Relaxed structures: Hf3TiSe8

In Hf3TiSe8, a fraction x of the Hf atoms was replaced by Zr. Every composition used one cell of 12 atoms with 3 of these sites, and the atoms and the lattice relaxed.

Hf3TiSe8 (R-3m), relaxed in HSE06+D3 (VASP):
{"group": "R-3m", "cell": {"a": 7.384, "c": 19.411}, "sites": [["Hf", "9d", 0, 0.5, 0.5], ["Se", "6c", 0, 0, 0.2476], ["Se", "18h", 0.0101, 0.505, 0.2457], ["Ti", "3b", 0, 0, 0.5]]}

Hf3TiSe8 (R-3m), relaxed in rev-vdW-DF2 (VASP):
{"group": "R-3m", "cell": {"a": 7.374, "c": 18.942}, "sites": [["Hf", "9d", 0, 0.5, 0.5], ["Se", "6c", 0, 0, 0.2513], ["Se", "18h", 0.0091, 0.5045, 0.2492], ["Ti", "3b", 0, 0, 0.5]]}

Hf2ZrTiSe8 (C2/m), relaxed in r2SCAN+D3(BJ) (VASP):
{"group": "C2/m", "cell": {"a": 12.854, "b": 7.424, "c": 7.623, "beta": 124.2}, "sites": [["Hf", "4f", 0.25, 0.25, 0.5], ["Se", "4i", 0.2433, 0.5, 0.743], ["Se", "4i", 0.2485, 0.5, 0.2501], ["Se", "8j", 0.0005, 0.2589, 0.2558], ["Ti", "2d", 0, 0.5, 0.5], ["Zr", "2c", 0, 0, 0.5]]}

HfZr2TiSe8 (C2/m), relaxed in rev-vdW-DF2 (VASP):
{"group": "C2/m", "cell": {"a": 12.829, "b": 7.403, "c": 7.619, "beta": 124.09}, "sites": [["Hf", "2c", 0, 0, 0.5], ["Se", "4i", 0.2436, 0.5, 0.7491], ["Se", "4i", 0.2496, 0.5, 0.2443], ["Se", "8j", 0.0028, 0.2569, 0.7481], ["Ti", "2d", 0, 0.5, 0.5], ["Zr", "4f", 0.25, 0.25, 0.5]]}

HfZr2TiSe8 (C2/m), relaxed in r2SCAN+D3(BJ) (VASP):
{"group": "C2/m", "cell": {"a": 12.897, "b": 7.442, "c": 7.626, "beta": 124.29}, "sites": [["Hf", "2c", 0, 0, 0.5], ["Se", "4i", 0.2423, 0.5, 0.7451], ["Se", "4i", 0.2487, 0, 0.7509], ["Se", "8j", 0.0016, 0.2566, 0.7439], ["Ti", "2d", 0, 0.5, 0.5], ["Zr", "4f", 0.25, 0.25, 0.5]]}

Zr3TiSe8 (R-3m), relaxed in rev-vdW-DF2 (VASP):
{"group": "R-3m", "cell": {"a": 7.421, "c": 18.927}, "sites": [["Se", "6c", 0, 0, 0.2522], ["Se", "18h", 0.0119, 0.506, 0.2496], ["Ti", "3b", 0, 0, 0.5], ["Zr", "9d", 0, 0.5, 0.5]]}
